Monoclinic CoNi3Sn4 from first principles

This crystal was built from CoNi3Ge4 (Pm; itself made from NiGe by substitution) by replacing Ge by Sn.

How was it computed?
Structure relaxed by PBEsol in the program VASP. Relaxed separately: the machine-learned potential MACE-MPA-0.

Computing times, on virtual CPUs of a shared server
Method | k-points | One run
PBEsol (VASP) | 7×11×6 | 2.4 min on 4 CPUs
r2SCAN (VASP) | 7×11×6 | 3.7 min on 8 CPUs
MACE-MPA-0 | n/a | under 1 s on 1 CPU
One run is the wall time to compute the 8-atom cell from scratch, at fixed geometry with those k-points, plus any analysis of its bands, orbitals and charges, which differs between methods.

The cell's proportions changed by 22% as it relaxed. The density of states is a broadened average over interpolated bands, and can be 20% or more from the value at the Fermi level itself. The properties listed below are for a state with no moment on Co or Ni.

Where are the atoms?
The crystal is monoclinic (P2/m). Its primitive cell in extended XYZ format, in Å:
8
Lattice="5.0577 0 0.0027 0 3.9041 0 -0.0038 0 6.7586" pbc="T T T"
Co -0.001 1.952 1.69
Ni 2.526 0 5.07
Ni 2.528 1.952 1.691
Ni -0.003 0 5.069
Sn 3.813 0 0.582
Sn 1.255 1.952 6.213
Sn 1.243 0 2.8
Sn 3.797 1.952 3.928

What does the calculation predict?
Property | PBEsol | MACE-MPA-0
Formation energy (eV/atom) | −0.257 | −0.178
Volume per atom (Å³) | 16.68 | 17.51
Bulk modulus (GPa) | n/a | 109
Density of states at E_F (states/eV per atom) | 0.56 | n/a

It has no band gap in PBEsol, and the states at the Fermi level are mainly Ni d and Co d.

What is known of its stability?
At 0 K, MACE-MPA-0 finds no imaginary vibration in a supercell of 64 atoms.